Computed properties of In2Al2AsBi3 (R3m)

This crystal was derived from In2Al2AsSb3 (R3m; itself made from InSb by substitution) by replacing Sb by Bi.

Method
The geometry is from r2SCAN (our DFT code, 500 eV cutoff) under symmetry constraints. Values from PBEsol (our DFT code) follow a separate relaxation.

Computing times, on virtual CPUs of a shared AMD EPYC server
Method | k-points | One run
r2SCAN (our DFT code) | 9×9×9 | 4 min on 1 CPU
PBEsol (our DFT code) | 9×9×9 | 2.4 min on 1 CPU
OFR2 (VASP) | 9×9×9 | not given
r2SCAN+SOC (our DFT code) | 9×9×9 | 2 min on 4 CPUs
HSE06 (our DFT code) | 5×5×5 | 61 s on 4 CPUs
One run is the wall time to compute the 8-atom cell from scratch, at fixed geometry with those k-points, plus any analysis of its bands, orbitals and charges, which differs between methods.

For the thermal conductivity, force constants were fitted to randomly displaced supercells, with k-meshes of their own, for the phonons' Boltzmann equation with three-phonon, four-phonon and isotope scattering. The crystal is perfect, ordered and at its 0 K volume, and conduction and scattering by electrons are left out. With r2SCAN or PBEsol, half of about 90 measured crystals came within a fifth and nine in ten within a factor of 2, not counting the softest and most anharmonic, for which no value is given. Where a gap was too narrow for Born charges, long-range dipole forces are left out, which in tests changed a value by up to about 10%. A random alloy can conduct several times less than an ordered one, and tens of times less if its masses differ widely. A learned potential lacks long-range dipole forces, and is typically 10 to 25% from DFT.

Properties
Property | Method and value
Formation energy (eV/atom) | r2SCAN gives −0.116, PBEsol gives 0.021
Volume per atom (Å³) | r2SCAN gives 32.73, PBEsol gives 32.37
Mean lattice thermal conductivity at 300 K (W/(m K)) | r2SCAN gives 6.0, PBEsol gives 3.1
Bulk modulus (GPa) | PBEsol gives 43

It has no band gap in r2SCAN. In VASP, PBEsol gives a mean lattice thermal conductivity at 300 K of 2.8 W/(m K) (while in our DFT code it gives 3.1 W/(m K)).

Stability
At 0 K, r2SCAN finds no imaginary vibration at the zone centre.

Structure
The crystal is trigonal (R3m). Its primitive cell in POSCAR format:
In2Al2AsBi3
1.0
-4.5244 0 0
2.2622 -3.9183 0
2.2622 1.3061 14.7682
Al As In Bi
2 1 2 3
Direct
0.5039 0.252 0.7559
0.4901 0.745 0.2351
0.3791 0.6895 0.0686
0.0097 0.0049 0.0146
0.9952 0.4976 0.4928
0.8777 0.9389 0.8166
0.38 0.19 0.57
0.8643 0.4321 0.2964